Relaxed structures: Sn2GeSeTe2

In Sn2GeSeTe2, every Ge atom was replaced by Cd or Pb. Each began in the structure of Sn2GeSeTe2, and the atoms and the lattice relaxed within its symmetry.

Sn2GeSeTe2 (P3m1), relaxed in PBE (GPAW):
{"group": "P3m1", "cell": {"a": 4.331, "c": 10.959}, "sites": [["Ge", "1a", 0, 0, 0.5005], ["Se", "1b", "1/3", "2/3", 0.6677], ["Sn", "1b", "1/3", "2/3", 0.1617], ["Sn", "1c", "2/3", "1/3", 0.8005], ["Te", "1a", 0, 0, 0.0039], ["Te", "1c", "2/3", "1/3", 0.3656]]}

Sn2CdSeTe2 (P3m1), relaxed in r2SCAN (VASP):
{"group": "P3m1", "cell": {"a": 4.366, "c": 10.653}, "sites": [["Cd", "1a", 0, 0, 0.5228], ["Se", "1b", "1/3", "2/3", 0.6479], ["Sn", "1b", "1/3", "2/3", 0.176], ["Sn", "1c", "2/3", "1/3", 0.8188], ["Te", "1a", 0, 0, 0.9882], ["Te", "1c", "2/3", "1/3", 0.3463]]}

Sn2PbSeTe2 (P3m1), relaxed in r2SCAN (VASP) (doubtful):
{"group": "P3m1", "cell": {"a": 4.458, "c": 10.943}, "sites": [["Pb", "1a", 0, 0, 0.5099], ["Se", "1b", "1/3", "2/3", 0.6784], ["Sn", "1b", "1/3", "2/3", 0.1598], ["Sn", "1c", "2/3", "1/3", 0.8184], ["Te", "1a", 0, 0, 0.9968], ["Te", "1c", "2/3", "1/3", 0.3367]]}

Sn2PbSeTe2 (P3m1), relaxed in PBE (GPAW):
{"group": "P3m1", "cell": {"a": 4.478, "c": 10.976}, "sites": [["Pb", "1a", 0, 0, 0.5112], ["Se", "1b", "1/3", "2/3", 0.6768], ["Sn", "1b", "1/3", "2/3", 0.1611], ["Sn", "1c", "2/3", "1/3", 0.8196], ["Te", "1a", 0, 0, 0.9959], ["Te", "1c", "2/3", "1/3", 0.3354]]}

Sn2CdSeTe2 (P3m1), held on the lattice of Sn2GeSeTe2, relaxed in r2SCAN (VASP) (doubtful):
{"group": "P3m1", "cell": {"a": 4.298, "c": 11.143}, "sites": [["Cd", "1a", 0, 0, 0.5333], ["Se", "1b", "1/3", "2/3", 0.6381], ["Sn", "1b", "1/3", "2/3", 0.1816], ["Sn", "1c", "2/3", "1/3", 0.8253], ["Te", "1a", 0, 0, 0.9825], ["Te", "1c", "2/3", "1/3", 0.3392]]}
